Relaxed structures: Mn6GaSn

In Mn6GaSn, the spins of the Mn atoms were started parallel, alternating in sign from one plane of Mn to the next, or absent. The atoms, the lattice and the sizes of the moments relaxed in each state.

Mn6GaSn (P-6m2), spins ferromagnetic, relaxed in PBEsol (Quantum ESPRESSO):
{"group": "P-6m2", "cell": {"a": 5.237, "c": 4.169}, "sites": [["Ga", "1b", 0, 0, 0.5], ["Mn", "3j", 0.172, 0.344, 0], ["Mn", "3k", 0.0352, 0.5176, 0.5], ["Sn", "1e", "2/3", "1/3", 0]]}

Mn6GaSn (P-6m2), spins alternating (0001) planes, relaxed in PBEsol (Quantum ESPRESSO):
{"group": "P-6m2", "cell": {"a": 5.259, "c": 4.195}, "sites": [["Ga", "1f", "2/3", "1/3", 0.5], ["Mn", "3j", 0.0113, 0.5056, 0], ["Mn", "3k", 0.1793, 0.3587, 0.5], ["Sn", "1a", 0, 0, 0]]}

Mn6GaSn (P-6m2), no spin, relaxed in PBEsol (Quantum ESPRESSO):
{"group": "P-6m2", "cell": {"a": 5.22, "c": 4.073}, "sites": [["Ga", "1b", 0, 0, 0.5], ["Mn", "3j", 0.1707, 0.3413, 0], ["Mn", "3k", 0.0356, 0.5178, 0.5], ["Sn", "1e", "2/3", "1/3", 0]]}
